Relaxed structures: ScAgTiS4

In ScAgTiS4, every Ti atom was replaced by Zr or Hf. Each began in the structure of ScAgTiS4, and the atoms and the lattice relaxed within its symmetry.

ScAgTiS4 (Imma), relaxed in r2SCAN+rVV10:
{"group": "Imma", "cell": {"a": 7.243, "b": 7.527, "c": 10.471}, "sites": [["Ag", "4e", 0, 0.25, 0.6312], ["S", "8h", 0, 0.0291, 0.246], ["S", "8i", 0.2376, 0.25, 0.0187], ["Sc", "4a", 0, 0, 0], ["Ti", "4c", 0.25, 0.25, 0.25]]}

ScAgZrS4 (Imma), relaxed in r2SCAN+rVV10:
{"group": "Imma", "cell": {"a": 7.558, "b": 7.561, "c": 10.692}, "sites": [["Ag", "4e", 0, 0.25, 0.3703], ["S", "8h", 0, 0.0196, 0.7615], ["S", "8i", 0.232, 0.25, 0.9928], ["Sc", "4d", 0.25, 0.25, 0.75], ["Zr", "4a", 0, 0, 0]]}

ScAgHfS4 (Imma), relaxed in r2SCAN+rVV10:
{"group": "Imma", "cell": {"a": 7.501, "b": 7.554, "c": 10.675}, "sites": [["Ag", "4e", 0, 0.25, 0.6218], ["Hf", "4c", 0.25, 0.25, 0.25], ["S", "8h", 0, 0.0201, 0.2434], ["S", "8i", 0.2319, 0.25, 0.0134], ["Sc", "4a", 0, 0, 0]]}

ScAgHfS4 (Imma), held on the lattice of ScAgTiS4, relaxed in r2SCAN:
{"group": "Imma", "cell": {"a": 7.277, "b": 7.552, "c": 10.517}, "sites": [["Ag", "4e", 0, 0.25, 0.6282], ["Hf", "4c", 0.25, 0.25, 0.25], ["S", "8h", 0, 0.0187, 0.2434], ["S", "8i", 0.2339, 0.25, 0.0119], ["Sc", "4a", 0, 0, 0]]}

ScAgHfS4 (Imma), held on the lattice of ScAgTiS4, relaxed in PBEsol:
{"group": "Imma", "cell": {"a": 7.176, "b": 7.468, "c": 10.39}, "sites": [["Ag", "4e", 0, 0.25, 0.6285], ["Hf", "4c", 0.25, 0.25, 0.25], ["S", "8h", 0, 0.0164, 0.2438], ["S", "8i", 0.2351, 0.25, 0.0107], ["Sc", "4a", 0, 0, 0]]}

ScAgHfS4 (Imma), held on the lattice of ScAgTiS4, relaxed in r2SCAN+rVV10:
{"group": "Imma", "cell": {"a": 7.243, "b": 7.527, "c": 10.47}, "sites": [["Ag", "4e", 0, 0.25, 0.6288], ["Hf", "4c", 0.25, 0.25, 0.25], ["S", "8h", 0, 0.0181, 0.2436], ["S", "8i", 0.2344, 0.25, 0.0113], ["Sc", "4a", 0, 0, 0]]}
